Crystal record: Zr2InSi (P63/mmc)

Zr2InSi was derived from Zr2InC (P63/mmc) by replacing C by Si.

The geometry is from r2SCAN (VASP, 520 eV cutoff) under symmetry constraints. Single-point runs followed with LDA (GPAW). Values from PBEsol (VASP) and the machine-learned potential MACE-MPA-0 follow a separate relaxation.

Computing times, on virtual CPUs of a shared Intel Xeon server
Method | k-points | One run
r2SCAN (VASP) | 13×13×3 | not given
r2SCAN (GPAW) | 13×13×3 | 4.6 min on 8 CPUs
PBEsol (VASP) | 13×13×3 | not given
LDA (GPAW) | 13×13×3 | 3.4 min on 2 CPUs
TPSS (VASP) | 13×13×3 | not given
MACE-MPA-0 | n/a | under 1 s on 1 CPU
One run is the wall time to compute the 8-atom cell from scratch, at fixed geometry with those k-points, plus any analysis of its bands, orbitals and charges, which differs between methods.

The density of states is a broadened average over interpolated bands, and can be 20% or more from the value at the Fermi level itself.

data_Zr2InSi
_symmetry_space_group_name_H-M 'P63/mmc'
_symmetry_Int_Tables_number 194
_cell_length_a 3.688
_cell_length_b 3.688
_cell_length_c 15.213
_cell_angle_alpha 90
_cell_angle_beta 90
_cell_angle_gamma 120
loop_
_atom_site_label
_atom_site_fract_x
_atom_site_fract_y
_atom_site_fract_z
Si1 0 0 0
Zr1 0.3333 0.6667 0.1006
In1 0.6667 0.3333 0.25

Formation energy (eV/atom): r2SCAN gives −0.503, PBEsol gives −0.463, MACE-MPA-0 gives −0.457
Volume per atom (Å³): r2SCAN gives 22.40, PBEsol gives 21.70, MACE-MPA-0 gives 22.44
Bulk modulus (GPa): MACE-MPA-0 gives 96
Density of states at E_F (states/eV per atom): r2SCAN gives 0.54, PBEsol gives 0.61, LDA gives 0.62

It has no band gap in r2SCAN, and the states at the Fermi level are mainly Zr d.

At 0 K, MACE-MPA-0 finds no imaginary vibration in a supercell of 32 atoms.